Relaxed structures: SnAs

Films of SnAs with (001) faces were cut to different thicknesses. Each has the bulk's composition, and bare surfaces. The in-plane lattice was held at the bulk's, and all atoms relaxed.

The (001) surface of SnAs (Fm-3m), 8.6 Å film, relaxed in PBEsol (Quantum ESPRESSO):
6
Lattice="4.039 0 0 0 4.039 0 0 0 18.7156" pbc="T T F"
As 2.02 2.02 6.498
Sn 0 0 6.61
As 0 0 9.358
Sn 2.02 2.02 9.358
Sn 0 0 12.106
As 2.02 2.02 12.218

The (001) surface of SnAs (Fm-3m), 11.4 Å film, relaxed in PBEsol (Quantum ESPRESSO):
8
Lattice="4.039 0 0 0 4.039 0 0 0 21.5734" pbc="T T F"
As 2.02 2.02 6.236
Sn 0 0 6.636
Sn 2.02 2.02 9.048
As 0 0 9.382
As 2.02 2.02 12.192
Sn 0 0 12.525
Sn 2.02 2.02 14.938
As 0 0 15.338

The (001) surface of SnAs (Fm-3m), 14.3 Å film, relaxed in PBEsol (Quantum ESPRESSO):
10
Lattice="4.039 0 0 0 4.039 0 0 0 24.4312" pbc="T T F"
As 2.02 2.02 6.515
Sn 0 0 6.639
Sn 2.02 2.02 9.307
As 0 0 9.367
Sn 0 0 12.216
As 2.02 2.02 12.216
As 0 0 15.064
Sn 2.02 2.02 15.125
Sn 0 0 17.793
As 2.02 2.02 17.916

The (001) surface of SnAs (Fm-3m), 17.1 Å film, relaxed in PBEsol (Quantum ESPRESSO):
12
Lattice="4.039 0 0 0 4.039 0 0 0 27.289" pbc="T T F"
As 2.02 2.02 6.411
Sn 0 0 6.638
Sn 2.02 2.02 9.234
As 0 0 9.391
As 2.02 2.02 12.16
Sn 0 0 12.276
Sn 2.02 2.02 15.013
As 0 0 15.129
As 2.02 2.02 17.898
Sn 0 0 18.055
Sn 2.02 2.02 20.651
As 0 0 20.878
